Relaxed structures from a DFT study of Ir on Zr's site in ZrO2 (P21/c)

They can include metastable forms and reference structures, such as a clean host or a free molecule. Learned potentials proposed many of the starting structures, and made any amorphous part.

A periodic cell (IrO48Zr23, net moment 1 μB), relaxed in DD-RSH-CAM:
72
Lattice="6.0144 -5.2253 -5.2696 6.0144 5.2253 -5.2696 3.4302 0 10.5104" pbc="T T T"
O 8.566 0.926 -7.114
Zr 10.235 -0.23 -6.781
Zr 7.32 -2.87 -6.36
Zr 7.365 2.426 -6.374
O 9.026 -1.728 -6.009
O 10.947 1.285 -5.435
O 11.351 -1.28 -5.143
O 6.217 -1.211 -5.13
O 6.248 4.104 -5.082
O 8.037 -3.614 -4.458
O 8.127 1.718 -4.494
Zr 9.75 -2.433 -4.157
Zr 9.827 2.828 -4.182
Zr 12.073 0.212 -3.765
Zr 6.922 0.248 -3.741
O 8.601 -0.916 -3.407
O 5.417 -3.95 -2.817
O 10.512 1.337 -2.802
O 5.378 1.383 -2.766
O 5.79 -1.35 -2.503
O 10.938 -1.346 -2.509
O 5.877 3.926 -2.5
O 7.733 -4.28 -1.905
O 2.549 0.916 -1.868
O 7.701 0.921 -1.863
O 12.829 0.931 -1.906
Zr 4.233 -0.216 -1.539
Zr 9.397 -0.216 -1.542
Zr 14.559 -0.158 -1.539
Zr 6.491 -2.808 -1.122
Zr 6.511 2.389 -1.09
O 3.056 -1.702 -0.773
O 8.19 -1.694 -0.784
O 8.194 3.556 -0.776
O 10.092 1.281 -0.157
O 4.943 1.266 -0.137
O 5.381 -1.277 0.128
O 10.521 -1.26 0.127
O 7.274 -3.54 0.727
O 7.28 1.704 0.759
O 12.418 1.7 0.752
Zr 8.962 -2.38 1.088
Zr 8.966 2.86 1.104
Zr 6.07 0.233 1.51
Zr 11.217 0.231 1.517
Ir 0.966 0.123 1.755
O 2.598 -0.907 1.86
O 7.75 -0.917 1.853
O 12.914 -0.921 1.881
O 7.749 4.316 1.852
O 9.682 -3.886 2.43
O 4.51 1.329 2.485
O 9.674 1.352 2.474
O 4.915 -1.341 2.757
O 10.074 -1.338 2.757
O 10.085 3.897 2.764
O 6.85 0.945 3.373
Zr 8.533 -0.206 3.725
Zr 3.432 -0.218 3.751
Zr 5.66 2.412 4.146
Zr 5.64 -2.836 4.151
O 7.291 -1.646 4.486
O 7.352 3.568 4.49
O 9.081 -3.782 4.949
O 4.101 1.283 5.095
O 9.236 1.337 5.104
O 4.507 -1.258 5.396
O 6.433 1.726 6.01
Zr 8.135 -2.41 6.316
Zr 8.134 2.898 6.337
Zr 5.245 0.241 6.765
O 6.909 -0.912 7.105

A periodic cell (IrO48Zr23, charge -1), relaxed in DD-RSH-CAM:
72
Lattice="6.0144 -5.2253 -5.2696 6.0144 5.2253 -5.2696 3.4302 0 10.5104" pbc="T T T"
O 8.554 0.903 -7.12
Zr 10.256 -0.231 -6.805
Zr 7.335 -2.889 -6.364
Zr 7.366 2.419 -6.38
O 9.037 -1.729 -6.028
O 10.964 1.259 -5.442
O 11.358 -1.292 -5.145
O 6.226 -1.221 -5.137
O 6.224 4.072 -5.13
O 8.042 -3.595 -4.466
O 8.125 1.714 -4.503
Zr 9.739 -2.448 -4.178
Zr 9.842 2.825 -4.192
Zr 6.926 0.238 -3.756
Zr 12.074 0.199 -3.773
O 8.609 -0.919 -3.417
O 5.359 -3.928 -2.82
O 10.513 1.325 -2.806
O 5.379 1.351 -2.787
O 5.81 -1.359 -2.516
O 10.934 -1.358 -2.513
O 5.849 3.874 -2.488
O 2.557 0.896 -1.883
O 7.701 0.907 -1.873
O 12.822 0.903 -1.909
O 7.755 -4.274 -1.843
Zr 4.242 -0.236 -1.558
Zr 9.399 -0.227 -1.552
Zr 14.569 -0.171 -1.551
Zr 6.497 -2.836 -1.14
Zr 6.5 2.377 -1.108
O 3.072 -1.73 -0.809
O 8.198 -1.7 -0.789
O 8.194 3.532 -0.795
O 4.947 1.252 -0.156
O 10.094 1.272 -0.168
O 5.392 -1.284 0.108
O 10.526 -1.271 0.118
O 7.267 -3.532 0.748
O 7.283 1.69 0.747
O 12.416 1.689 0.743
Zr 8.969 -2.398 1.078
Zr 8.968 2.848 1.083
Zr 6.072 0.216 1.501
Zr 11.221 0.22 1.51
O 2.709 -0.934 1.826
O 7.767 -0.921 1.839
Ir 0.99 0.084 1.798
O 7.754 4.303 1.836
O 12.91 -0.931 1.861
O 9.7 -3.914 2.395
O 4.524 1.32 2.466
O 9.673 1.341 2.459
O 10.078 -1.358 2.747
O 10.093 3.88 2.738
O 4.98 -1.353 2.752
O 6.863 0.939 3.358
Zr 3.42 -0.243 3.711
Zr 8.538 -0.227 3.716
Zr 5.653 -2.843 4.14
Zr 5.662 2.392 4.131
O 7.283 -1.642 4.477
O 7.341 3.559 4.474
O 9.049 -3.746 4.864
O 4.113 1.271 5.075
O 9.237 1.32 5.089
O 4.504 -1.272 5.376
O 6.446 1.71 5.994
Zr 8.153 -2.437 6.31
Zr 8.148 2.899 6.32
Zr 5.257 0.225 6.739
O 6.922 -0.93 7.09

A periodic cell (IrO48Zr23, charge -2, net moment 1 μB), relaxed in DD-RSH-CAM:
72
Lattice="6.0144 -5.2253 -5.2696 6.0144 5.2253 -5.2696 3.4302 0 10.5104" pbc="T T T"
O 8.498 0.83 -7.107
Zr 10.325 -0.193 -6.845
Zr 7.42 -2.839 -6.357
Zr 7.369 2.347 -6.398
O 9.076 -1.678 -6.045
O 10.96 1.254 -5.331
O 6.206 3.815 -5.194
O 6.241 -1.296 -5.137
O 11.432 -1.251 -5.12
O 8.118 1.726 -4.486
O 8.148 -3.361 -4.434
Zr 9.876 -2.336 -4.177
Zr 9.836 2.847 -4.182
Zr 4.712 -2.457 -4.114
Zr 6.933 0.197 -3.766
Zr 12.082 0.252 -3.729
O 8.675 -0.859 -3.426
O 5.382 1.264 -2.812
O 10.523 1.361 -2.747
O 5.133 -3.749 -2.586
O 5.855 -1.322 -2.523
O 10.969 -1.324 -2.501
O 5.63 3.705 -2.421
O 7.691 0.891 -1.862
O 2.641 0.974 -1.93
O 12.847 0.893 -1.845
O 7.693 -4.295 -1.645
Zr 4.26 -0.24 -1.563
Zr 14.562 -0.238 -1.57
Zr 9.388 -0.219 -1.532
Zr 6.477 -2.865 -1.122
Zr 6.482 2.372 -1.128
O 3.084 -1.769 -0.845
O 8.21 -1.695 -0.785
O 8.213 3.471 -0.844
O 4.936 1.27 -0.151
O 10.076 1.271 -0.15
O 5.375 -1.255 0.111
O 10.53 -1.269 0.124
Ir 1.189 0.178 0.746
O 7.256 1.718 0.786
O 12.384 1.717 0.773
O 7.236 -3.452 0.858
Zr 8.965 -2.4 1.084
Zr 8.969 2.834 1.064
Zr 6.058 0.216 1.518
Zr 11.215 0.218 1.507
O 2.703 -0.807 1.713
O 7.778 -0.888 1.826
O 12.896 -0.905 1.795
O 7.788 4.336 1.82
O 9.695 -3.919 2.467
O 9.644 1.34 2.46
O 4.529 1.375 2.484
O 10.079 -1.377 2.748
O 4.946 -1.341 2.733
O 10.114 3.867 2.73
O 6.834 0.89 3.399
Zr 8.531 -0.259 3.726
Zr 3.274 -0.172 3.657
Zr 5.643 2.38 4.146
Zr 5.626 -2.816 4.151
O 7.331 -1.721 4.457
O 7.325 3.521 4.46
O 9.152 -3.933 5.074
O 9.242 1.22 5.088
O 4.09 1.275 5.116
O 4.506 -1.275 5.375
O 6.421 1.683 5.995
Zr 8.103 2.832 6.384
Zr 5.218 0.209 6.756
O 6.917 -0.932 7.087

A periodic cell (IrO48Zr23, charge -3), relaxed in DD-RSH-CAM:
72
Lattice="6.0144 -5.2253 -5.2696 6.0144 5.2253 -5.2696 3.4302 0 10.5104" pbc="T T T"
O 8.482 0.813 -7.087
Zr 10.321 -0.194 -6.828
Zr 7.367 2.369 -6.388
Zr 7.442 -2.909 -6.292
O 9.093 -1.681 -6.038
O 10.965 1.248 -5.313
O 6.156 3.748 -5.213
O 6.24 -1.301 -5.122
O 11.45 -1.25 -5.112
O 8.111 1.745 -4.476
O 8.142 -3.307 -4.38
Zr 9.851 -2.332 -4.177
Zr 9.836 2.853 -4.184
Zr 4.716 -2.465 -4.101
Zr 6.931 0.202 -3.768
Zr 12.095 0.245 -3.709
O 8.689 -0.816 -3.429
O 5.393 1.27 -2.813
O 10.524 1.366 -2.741
O 5.113 -3.741 -2.56
O 5.861 -1.32 -2.518
O 10.963 -1.32 -2.489
O 5.624 3.71 -2.413
O 2.697 1.01 -1.992
O 7.689 0.894 -1.852
O 12.852 0.895 -1.836
O 7.681 -4.302 -1.632
Zr 4.254 -0.241 -1.568
Zr 9.386 -0.216 -1.526
Zr 6.471 -2.867 -1.114
Zr 6.476 2.377 -1.127
O 3.129 -1.815 -0.88
O 8.216 3.473 -0.86
O 8.212 -1.7 -0.789
O 4.94 1.267 -0.153
O 10.073 1.268 -0.146
O 5.384 -1.255 0.117
O 10.524 -1.271 0.135
Ir 1.169 0.194 0.606
O 7.262 1.72 0.783
O 12.368 1.722 0.789
O 7.24 -3.455 0.865
Zr 8.974 -2.409 1.095
Zr 8.975 2.843 1.063
Zr 6.064 0.22 1.515
Zr 11.206 0.214 1.526
O 2.7 -0.782 1.649
O 7.775 -0.896 1.822
O 12.888 -0.902 1.808
O 7.803 4.33 1.832
O 9.703 -3.941 2.46
O 9.637 1.346 2.465
O 4.534 1.371 2.479
O 4.94 -1.342 2.727
O 10.144 3.861 2.712
O 10.064 -1.392 2.75
O 6.843 0.892 3.387
Zr 3.26 -0.166 3.623
Zr 8.544 -0.275 3.729
Zr 8.602 4.988 3.74
Zr 5.649 2.381 4.138
Zr 5.631 -2.824 4.154
O 7.32 -1.711 4.463
O 7.293 3.541 4.467
O 9.073 -3.9 5.074
O 9.244 1.195 5.089
O 4.085 1.275 5.104
O 4.503 -1.273 5.363
O 6.425 1.671 5.966
Zr 8.092 2.838 6.387
Zr 5.222 0.21 6.744
O 6.923 -0.928 7.079

A periodic cell (IrO48Zr23, charge +1), relaxed in DD-RSH-CAM:
72
Lattice="6.0144 -5.2253 -5.2696 6.0144 5.2253 -5.2696 3.4302 0 10.5104" pbc="T T T"
O 8.576 0.927 -7.127
Zr 10.247 -0.214 -6.794
Zr 7.373 2.403 -6.377
Zr 7.373 -2.846 -6.338
O 9.043 -1.723 -6.024
O 10.939 1.305 -5.425
O 11.368 -1.262 -5.159
O 6.216 -1.272 -5.12
O 6.281 4.027 -5.107
O 8.108 -3.591 -4.487
O 8.137 1.701 -4.504
Zr 9.805 -2.407 -4.151
Zr 9.8 2.844 -4.188
Zr 12.083 0.225 -3.757
Zr 6.929 0.237 -3.738
O 8.612 -0.915 -3.411
O 5.394 -3.914 -2.792
O 10.539 1.349 -2.794
O 5.382 1.403 -2.761
O 5.871 3.993 -2.564
O 5.772 -1.324 -2.492
O 10.952 -1.341 -2.514
O 7.663 -4.264 -2.023
O 2.552 0.932 -1.869
O 7.708 0.932 -1.876
O 12.875 0.932 -1.884
Zr 14.554 -0.229 -1.555
Zr 4.233 -0.19 -1.517
Zr 9.398 -0.217 -1.545
Zr 6.481 -2.787 -1.106
Zr 6.519 2.412 -1.109
O 3.058 -1.699 -0.782
O 8.185 -1.69 -0.777
O 8.187 3.576 -0.791
O 10.097 1.28 -0.162
O 4.952 1.287 -0.135
O 5.373 -1.263 0.137
O 10.516 -1.268 0.125
O 7.293 -3.562 0.703
O 7.286 1.708 0.741
O 12.42 1.704 0.75
Zr 8.963 -2.38 1.1
Zr 8.98 2.849 1.086
Zr 6.075 0.243 1.511
Zr 11.219 0.222 1.511
Ir 0.875 0.233 1.588
O 2.482 -0.848 1.802
O 7.741 -0.928 1.857
O 12.912 -0.924 1.868
O 7.756 4.301 1.861
O 9.644 -3.875 2.537
O 4.509 1.346 2.495
O 9.672 1.345 2.473
O 4.843 -1.325 2.743
O 10.089 -1.335 2.762
O 10.09 3.889 2.751
O 6.84 0.919 3.386
Zr 3.379 -0.19 3.716
Zr 8.542 -0.215 3.721
Zr 5.63 -2.833 4.147
Zr 5.643 2.395 4.156
O 7.342 -1.711 4.48
O 7.358 3.529 4.482
O 4.062 1.277 5.117
O 9.242 1.299 5.109
O 9.291 -4.038 5.293
O 4.51 -1.255 5.382
O 6.407 1.719 6.021
Zr 8.119 2.873 6.345
Zr 8.082 -2.36 6.362
Zr 5.205 0.243 6.782
O 6.892 -0.89 7.107
